Relaxed structures: Cr3Pt

The amount of Re in Cr3Pt was varied, by putting it in place of one Pt atom in cells of 32 and 16 atoms. In each cell the atoms and the lattice relaxed.

Cr3Pt (Pm-3n), relaxed in MS0 (VASP):
{"group": "Pm-3n", "cell": {"a": 4.598}, "sites": [["Cr", "6c", 0, 0.5, 0.25], ["Pt", "2a", 0, 0, 0]]}

Cr3Pt (Pm-3n), relaxed in vdW-DF-C09 (SIESTA):
{"group": "Pm-3n", "cell": {"a": 4.621}, "sites": [["Cr", "6c", 0, 0.5, 0.25], ["Pt", "2a", 0, 0, 0]]}

Re substituting for Pt in Cr3Pt (Pm-3n), 12.5% Re, relaxed in r2SCAN (our DFT code):
{"group": "Im-3", "cell": {"a": 9.276}, "sites": [["Cr", "24g", 0, 0.121, 0.2481], ["Cr", "24g", 0, 0.3773, 0.2497], ["Pt", "6b", 0, 0, 0.5], ["Pt", "8c", 0.25, 0.25, 0.25], ["Re", "2a", 0, 0, 0]]}

Re substituting for Pt in Cr3Pt (Pm-3n), 12.5% Re, relaxed in PBEsol (our DFT code):
{"group": "Im-3", "cell": {"a": 9.234}, "sites": [["Cr", "24g", 0, 0.1221, 0.2486], ["Cr", "24g", 0, 0.3765, 0.2498], ["Pt", "6b", 0, 0, 0.5], ["Pt", "8c", 0.25, 0.25, 0.25], ["Re", "2a", 0, 0, 0]]}

Re substituting for Pt in Cr3Pt (Pm-3n), 12.5% Re, relaxed in MS0 (VASP):
{"group": "Im-3", "cell": {"a": 9.2}, "sites": [["Cr", "24g", 0, 0.1221, 0.2484], ["Cr", "24g", 0, 0.3763, 0.2506], ["Pt", "6b", 0, 0, 0.5], ["Pt", "8c", 0.25, 0.25, 0.25], ["Re", "2a", 0, 0, 0]]}

Re substituting for Pt in Cr3Pt (Pm-3n), 12.5% Re, relaxed in r2SCAN+SOC (our DFT code):
{"group": "Im-3", "cell": {"a": 9.271}, "sites": [["Cr", "24g", 0, 0.1214, 0.2483], ["Cr", "24g", 0, 0.3771, 0.2497], ["Pt", "6b", 0, 0, 0.5], ["Pt", "8c", 0.25, 0.25, 0.25], ["Re", "2a", 0, 0, 0]]}

Re substituting for Pt in Cr3Pt (Pm-3n), 12.5% Re, relaxed in HSE06 (our DFT code):
{"group": "Im-3", "cell": {"a": 9.229}, "sites": [["Cr", "24g", 0, 0.1164, 0.2482], ["Cr", "24g", 0, 0.383, 0.251], ["Pt", "6b", 0, 0, 0.5], ["Pt", "8c", 0.25, 0.25, 0.25], ["Re", "2a", 0, 0, 0]]}

Re substituting for Pt in Cr3Pt (Pm-3n), 25% Re, relaxed in r2SCAN (our DFT code):
{"group": "Fm-3", "cell": {"a": 9.278}, "sites": [["Cr", "48h", 0, 0.12, 0.248], ["Pt", "4b", 0, 0, 0.5], ["Pt", "8c", 0.25, 0.25, 0.25], ["Re", "4a", 0, 0, 0]]}

Re substituting for Pt in Cr3Pt (Pm-3n), 25% Re, relaxed in PBEsol (our DFT code):
{"group": "Fm-3", "cell": {"a": 9.234}, "sites": [["Cr", "48h", 0, 0.1219, 0.2487], ["Pt", "4b", 0, 0, 0.5], ["Pt", "8c", 0.25, 0.25, 0.25], ["Re", "4a", 0, 0, 0]]}

Re substituting for Pt in Cr3Pt (Pm-3n), 25% Re, relaxed in MS0 (VASP):
{"group": "Fm-3", "cell": {"a": 9.204}, "sites": [["Cr", "48h", 0, 0.1212, 0.2485], ["Pt", "4b", 0, 0, 0.5], ["Pt", "8c", 0.25, 0.25, 0.25], ["Re", "4a", 0, 0, 0]]}

Re substituting for Pt in Cr3Pt (Pm-3n), 25% Re, relaxed in r2SCAN+SOC (our DFT code):
{"group": "Fm-3", "cell": {"a": 9.274}, "sites": [["Cr", "48h", 0, 0.1207, 0.2483], ["Pt", "4b", 0, 0, 0.5], ["Pt", "8c", 0.25, 0.25, 0.25], ["Re", "4a", 0, 0, 0]]}

Re substituting for Pt in Cr3Pt (Pm-3n), 25% Re, relaxed in HSE06 (our DFT code):
{"group": "Fm-3", "cell": {"a": 9.257}, "sites": [["Cr", "48h", 0, 0.1131, 0.2454], ["Pt", "4b", 0, 0, 0.5], ["Pt", "8c", 0.25, 0.25, 0.25], ["Re", "4a", 0, 0, 0]]}

Re substituting for Pt in Cr3Pt (Pm-3n), 25% Re, relaxed in vdW-DF-C09 (SIESTA):
{"group": "Fm-3", "cell": {"a": 9.241}, "sites": [["Cr", "48h", 0, 0.123, 0.2488], ["Pt", "4b", 0, 0, 0.5], ["Pt", "8c", 0.25, 0.25, 0.25], ["Re", "4a", 0, 0, 0]]}
